Relaxed structures: CaHg

Films of CaHg with (110) faces were cut to different thicknesses. Each has the bulk's composition, and bare surfaces. The in-plane lattice was held at the bulk's, and all atoms relaxed.

CaHg (Pm-3m), relaxed in r2SCAN (VASP):
{"group": "Pm-3m", "cell": {"a": 3.761}, "sites": [["Ca", "1a", 0, 0, 0], ["Hg", "1b", 0.5, 0.5, 0.5]]}

CaHg (Pm-3m), relaxed in rev-vdW-DF2 (CP2K):
{"group": "Pm-3m", "cell": {"a": 3.771}, "sites": [["Ca", "1a", 0, 0, 0], ["Hg", "1b", 0.5, 0.5, 0.5]]}

The (110) surface of CaHg (Pm-3m), 7.9 Å film, relaxed in r2SCAN (VASP):
6
Lattice="3.7607 0 0 0 5.3185 0 0 0 18.2569" pbc="T T F"
Ca 0 2.659 6.483
Hg 1.88 0 6.582
Ca 0 0 9.128
Hg 1.88 2.659 9.128
Hg 1.88 0 11.675
Ca 0 2.659 11.774

The (110) surface of CaHg (Pm-3m), 7.9 Å film, relaxed in PBEsol (Quantum ESPRESSO):
6
Lattice="3.7185 0 0 0 5.2587 0 0 0 18.2569" pbc="T T F"
Ca 0 2.629 6.496
Hg 1.859 0 6.63
Ca 0 0 9.128
Hg 1.859 2.629 9.128
Hg 1.859 0 11.627
Ca 0 2.629 11.761

The (110) surface of CaHg (Pm-3m), 7.9 Å film, relaxed in rev-vdW-DF2 (CP2K):
6
Lattice="3.7706 0 0 0 5.3324 0 0 0 18.2569" pbc="T T F"
Ca 0 2.666 6.452
Hg 1.885 0 6.573
Ca 0 0 9.128
Hg 1.885 2.666 9.128
Hg 1.885 0 11.684
Ca 0 2.666 11.805

The (110) surface of CaHg (Pm-3m), 10.5 Å film, relaxed in r2SCAN (VASP):
8
Lattice="3.7607 0 0 0 5.3185 0 0 0 20.8854" pbc="T T F"
Ca 0 2.659 6.42
Hg 1.88 0 6.576
Hg 1.88 2.659 9.039
Ca 0 0 9.154
Ca 0 2.659 11.731
Hg 1.88 0 11.846
Hg 1.88 2.659 14.309
Ca 0 0 14.465

The (110) surface of CaHg (Pm-3m), 10.5 Å film, relaxed in PBEsol (Quantum ESPRESSO):
8
Lattice="3.7185 0 0 0 5.2587 0 0 0 20.8854" pbc="T T F"
Ca 0 2.629 6.446
Hg 1.859 0 6.643
Hg 1.859 2.629 9.036
Ca 0 0 9.174
Ca 0 2.629 11.711
Hg 1.859 0 11.849
Hg 1.859 2.629 14.242
Ca 0 0 14.44

The (110) surface of CaHg (Pm-3m), 10.5 Å film, relaxed in rev-vdW-DF2 (CP2K):
8
Lattice="3.7706 0 0 0 5.3324 0 0 0 20.8854" pbc="T T F"
Ca 0 2.666 6.395
Hg 1.885 0 6.55
Ca 0 0 9.141
Hg 1.885 2.666 9.05
Ca 0 2.666 11.744
Hg 1.885 0 11.835
Hg 1.885 2.666 14.336
Ca 0 0 14.49

The (110) surface of CaHg (Pm-3m), 13.1 Å film, relaxed in r2SCAN (VASP):
10
Lattice="3.7607 0 0 0 5.3185 0 0 0 23.5138" pbc="T T F"
Ca 0 2.659 6.433
Hg 1.88 0 6.567
Ca 0 0 9.125
Hg 1.88 2.659 9.06
Hg 1.88 0 11.757
Ca 0 2.659 11.757
Ca 0 0 14.388
Hg 1.88 2.659 14.454
Hg 1.88 0 16.947
Ca 0 2.659 17.08

The (110) surface of CaHg (Pm-3m), 13.1 Å film, relaxed in PBEsol (Quantum ESPRESSO):
10
Lattice="3.7185 0 0 0 5.2587 0 0 0 23.5138" pbc="T T F"
Ca 0 2.629 6.47
Hg 1.859 0 6.629
Hg 1.859 2.629 9.081
Ca 0 0 9.151
Hg 1.859 0 11.757
Ca 0 2.629 11.757
Ca 0 0 14.363
Hg 1.859 2.629 14.433
Hg 1.859 0 16.885
Ca 0 2.629 17.044

The (110) surface of CaHg (Pm-3m), 13.1 Å film, relaxed in rev-vdW-DF2 (CP2K):
10
Lattice="3.7706 0 0 0 5.3324 0 0 0 23.5138" pbc="T T F"
Ca 0 2.666 6.395
Hg 1.885 0 6.526
Ca 0 0 9.109
Hg 1.885 2.666 9.062
Hg 1.885 0 11.757
Ca 0 2.666 11.757
Ca 0 0 14.405
Hg 1.885 2.666 14.452
Hg 1.885 0 16.988
Ca 0 2.666 17.119

The (110) surface of CaHg (Pm-3m), 15.8 Å film, relaxed in r2SCAN (VASP):
12
Lattice="3.7607 0 0 0 5.3185 0 0 0 26.1423" pbc="T T F"
Ca 0 2.659 6.384
Hg 1.88 0 6.526
Hg 1.88 2.659 9.009
Ca 0 0 9.099
Ca 0 2.659 11.709
Hg 1.88 0 11.782
Ca 0 0 14.433
Hg 1.88 2.659 14.36
Ca 0 2.659 17.043
Hg 1.88 0 17.133
Hg 1.88 2.659 19.616
Ca 0 0 19.758

The (110) surface of CaHg (Pm-3m), 15.8 Å film, relaxed in PBEsol (Quantum ESPRESSO):
12
Lattice="3.7185 0 0 0 5.2587 0 0 0 26.1423" pbc="T T F"
Ca 0 2.629 6.441
Hg 1.859 0 6.619
Hg 1.859 2.629 9.042
Ca 0 0 9.149
Ca 0 2.629 11.722
Hg 1.859 0 11.803
Hg 1.859 2.629 14.34
Ca 0 0 14.42
Ca 0 2.629 16.993
Hg 1.859 0 17.101
Hg 1.859 2.629 19.523
Ca 0 0 19.702

The (110) surface of CaHg (Pm-3m), 15.8 Å film, relaxed in rev-vdW-DF2 (CP2K):
12
Lattice="3.7706 0 0 0 5.3324 0 0 0 26.1423" pbc="T T F"
Ca 0 2.666 6.355
Hg 1.885 0 6.496
Hg 1.885 2.666 9.019
Ca 0 0 9.085
Ca 0 2.666 11.715
Hg 1.885 0 11.767
Ca 0 0 14.427
Hg 1.885 2.666 14.376
Hg 1.885 0 17.124
Ca 0 2.666 17.058
Hg 1.885 2.666 19.647
Ca 0 0 19.787
